Relaxed structures: Sc3Pt7Si4

One point defect at a time was put into Sc3Pt7Si4: Sc-on-Pt antisite (next to 2 Si); Si-on-Pt antisite (next to 4 Si); Pt vacancy (next to 5 Pt, 4 Sc and 3 Si). The perfect cell has 28 atoms. Its lattice was held, and the atoms relaxed.

Sc3Pt7Si4 (P-1), relaxed in r2SCAN:
{"group": "P-1", "cell": {"a": 3.905, "b": 7.766, "c": 8.185, "alpha": 69.89, "beta": 76.2, "gamma": 75.44}, "sites": [["Pt", "1g", 0, 0.5, 0.5], ["Pt", "2i", 0.169, 0.0838, 0.578], ["Pt", "2i", 0.3048, 0.3489, 0.042], ["Pt", "2i", 0.4915, 0.7499, 0.2671], ["Sc", "1a", 0, 0, 0], ["Sc", "2i", 0.3291, 0.6753, 0.6665], ["Si", "2i", 0.1118, 0.6017, 0.1748], ["Si", "2i", 0.3308, 0.0694, 0.2689]]}

Sc3Pt7Si4 (P-1), relaxed in PBEsol:
{"group": "P-1", "cell": {"a": 3.881, "b": 7.708, "c": 8.16, "alpha": 102.93, "beta": 103.76, "gamma": 104.58}, "sites": [["Pt", "1h", 0.5, 0.5, 0.5], ["Pt", "2i", 0.237, 0.7462, 0.7277], ["Pt", "2i", 0.2563, 0.0877, 0.425], ["Pt", "2i", 0.3444, 0.6509, 0.0383], ["Sc", "1a", 0, 0, 0], ["Sc", "2i", 0.004, 0.676, 0.332], ["Si", "2i", 0.2864, 0.3984, 0.1745], ["Si", "2i", 0.401, 0.0696, 0.7324]]}

A neutral Sc-on-Pt antisite (next to 2 Si) in Sc3Pt7Si4 (P-1), 28-atom cell, relaxed in r2SCAN:
{"group": "P-1", "cell": {"a": 7.766, "b": 7.81, "c": 8.185, "alpha": 103.8, "beta": 102.93, "gamma": 104.56}, "sites": [["Pt", "1f", 0.5, 0, 0.5], ["Pt", "2i", 0.0868, 0.8782, 0.4199], ["Pt", "2i", 0.0954, 0.3801, 0.4352], ["Pt", "2i", 0.2603, 0.1374, 0.2752], ["Pt", "2i", 0.2691, 0.6359, 0.2909], ["Pt", "2i", 0.3277, 0.5816, 0.9665], ["Pt", "2i", 0.347, 0.0737, 0.9558], ["Sc", "1h", 0.5, 0.5, 0.5], ["Sc", "2i", 0.0127, 0.2582, 0.0143], ["Sc", "2i", 0.3185, 0.2481, 0.6869], ["Sc", "2i", 0.3209, 0.7536, 0.6838], ["Si", "2i", 0.0576, 0.4517, 0.7293], ["Si", "2i", 0.0613, 0.944, 0.7307], ["Si", "2i", 0.3929, 0.8941, 0.1764], ["Si", "2i", 0.4051, 0.3896, 0.1524]]}

A neutral Sc-on-Pt antisite (next to 2 Si) in Sc3Pt7Si4 (P-1), 28-atom cell, relaxed in PBEsol:
{"group": "P-1", "cell": {"a": 7.708, "b": 7.762, "c": 8.16, "alpha": 103.76, "beta": 102.93, "gamma": 104.58}, "sites": [["Pt", "1f", 0.5, 0, 0.5], ["Pt", "2i", 0.0895, 0.8792, 0.4219], ["Pt", "2i", 0.0963, 0.3811, 0.4363], ["Pt", "2i", 0.2631, 0.1397, 0.2798], ["Pt", "2i", 0.269, 0.6359, 0.291], ["Pt", "2i", 0.334, 0.5832, 0.968], ["Pt", "2i", 0.3471, 0.0735, 0.9597], ["Sc", "1h", 0.5, 0.5, 0.5], ["Sc", "2i", 0.0094, 0.2566, 0.0131], ["Sc", "2i", 0.3185, 0.2473, 0.6865], ["Sc", "2i", 0.3209, 0.7541, 0.6834], ["Si", "2i", 0.06, 0.4525, 0.7317], ["Si", "2i", 0.0623, 0.9447, 0.7319], ["Si", "2i", 0.3936, 0.8941, 0.1765], ["Si", "2i", 0.4014, 0.389, 0.1537]]}

A neutral Si-on-Pt antisite (next to 4 Si) in Sc3Pt7Si4 (P-1), 28-atom cell, relaxed in r2SCAN:
28
Lattice="-7.5165 1.9524 0.0098 0 7.8098 0 -2.41 -1.9524 -7.5747" pbc="T T T"
Sc -9.895 3.817 -7.537
Pt -7.103 2.047 -7.301
Pt -7.044 5.735 -7.305
Si -4.984 1.881 -6.155
Si -4.939 5.94 -6.195
Pt -3.678 3.908 -5.85
Si -8.716 5.844 -5.605
Pt -3.62 0.013 -5.486
Si -8.711 1.961 -5.54
Sc -6.69 3.912 -4.957
Sc -6.706 7.798 -5.024
Pt -2.064 2.006 -4.394
Pt -2.036 5.808 -4.424
Pt -4.921 5.844 -3.777
Pt -4.962 1.932 -3.73
Pt -7.916 1.943 -3.214
Pt -7.893 5.868 -3.2
Sc -3.244 0.013 -2.518
Sc -3.246 3.892 -2.513
Si -1.177 1.96 -2.056
Pt -6.293 3.874 -2.021
Si -1.265 5.853 -2.029
Pt -6.389 7.851 -1.908
Si -5.072 5.869 -1.393
Si -4.915 1.943 -1.262
Pt -2.669 1.97 -0.286
Si -2.862 5.846 -0.22
Sc -7.478 2.055 0.002

A neutral Si-on-Pt antisite (next to 4 Si) in Sc3Pt7Si4 (P-1), 28-atom cell, relaxed in PBEsol:
28
Lattice="-7.46 1.9405 0.0055 0 7.7619 0 -2.3962 -1.9405 -7.5548" pbc="T T T"
Sc -9.829 3.794 -7.521
Pt -7.07 2.027 -7.303
Pt -7.009 5.713 -7.305
Si -4.908 5.904 -6.187
Si -4.953 1.868 -6.144
Pt -3.667 3.884 -5.793
Si -8.661 5.811 -5.604
Si -8.665 1.946 -5.544
Pt -3.622 0.009 -5.415
Sc -6.647 3.886 -4.972
Sc -6.665 7.752 -5.027
Pt -2.061 1.993 -4.365
Pt -2.043 5.77 -4.38
Pt -4.898 5.804 -3.771
Pt -4.925 1.925 -3.724
Pt -7.84 1.934 -3.236
Pt -7.812 5.831 -3.223
Sc -3.208 0.006 -2.492
Sc -3.212 3.875 -2.49
Pt -6.226 3.848 -2.066
Si -1.164 1.95 -2.043
Si -1.24 5.815 -2.007
Pt -6.315 7.808 -1.95
Si -5.036 5.832 -1.387
Si -4.877 1.935 -1.257
Pt -2.64 1.962 -0.262
Si -2.827 5.808 -0.214
Sc -7.426 2.04 -0.004

A neutral Pt vacancy (next to 5 Pt, 4 Sc and 3 Si) in Sc3Pt7Si4 (P-1), 28-atom cell, relaxed in r2SCAN:
27
Lattice="-7.5165 1.9524 0.0098 0 7.8098 0 -2.41 -1.9524 -7.5747" pbc="T T T"
Sc -2.426 1.915 -7.561
Sc -2.417 -1.904 -7.539
Pt -7.321 5.853 -7.462
Pt -7.179 1.941 -7.219
Si -5.037 5.844 -6.287
Si -4.972 1.963 -6.222
Pt -3.629 3.926 -5.573
Si -8.734 5.85 -5.57
Pt -3.676 -0.015 -5.488
Si -8.751 1.963 -5.504
Sc -6.7 3.899 -5.031
Sc -6.664 7.819 -4.992
Pt -2.045 1.967 -4.387
Pt -1.989 5.847 -4.379
Pt -4.996 5.846 -3.776
Pt -4.961 1.974 -3.744
Pt -7.875 5.878 -3.162
Pt -7.874 1.93 -3.146
Sc -3.225 3.929 -2.524
Sc -3.276 7.789 -2.535
Si -1.19 1.951 -2.052
Pt -6.282 3.905 -1.972
Si -1.049 5.856 -2.018
Si -4.947 1.93 -1.326
Si -4.959 5.877 -1.339
Pt -2.714 1.936 -0.289
Pt -2.715 5.857 -0.336

A neutral Pt vacancy (next to 5 Pt, 4 Sc and 3 Si) in Sc3Pt7Si4 (P-1), 28-atom cell, relaxed in PBEsol:
27
Lattice="-7.46 1.9405 0.0055 0 7.7619 0 -2.3962 -1.9405 -7.5548" pbc="T T T"
Sc -2.403 -1.889 -7.511
Sc -2.415 1.899 -7.534
Pt -7.267 5.82 -7.448
Pt -7.144 1.93 -7.238
Si -5.004 5.808 -6.274
Si -4.941 1.952 -6.222
Si -8.671 5.814 -5.557
Si -8.691 1.952 -5.503
Pt -3.62 3.905 -5.525
Pt -3.668 -0.018 -5.443
Sc -6.657 3.874 -5.036
Sc -6.626 7.773 -4.999
Pt -2.053 1.954 -4.353
Pt -1.998 5.812 -4.339
Pt -4.955 5.81 -3.771
Pt -4.924 1.96 -3.748
Pt -7.786 1.914 -3.165
Pt -7.792 5.844 -3.18
Sc -3.197 3.908 -2.506
Sc -3.234 7.737 -2.517
Si -1.178 1.938 -2.039
Pt -6.218 3.881 -2.024
Si -1.012 5.821 -1.989
Si -4.925 1.907 -1.34
Si -4.938 5.852 -1.344
Pt -2.696 1.926 -0.272
Pt -2.696 5.819 -0.317
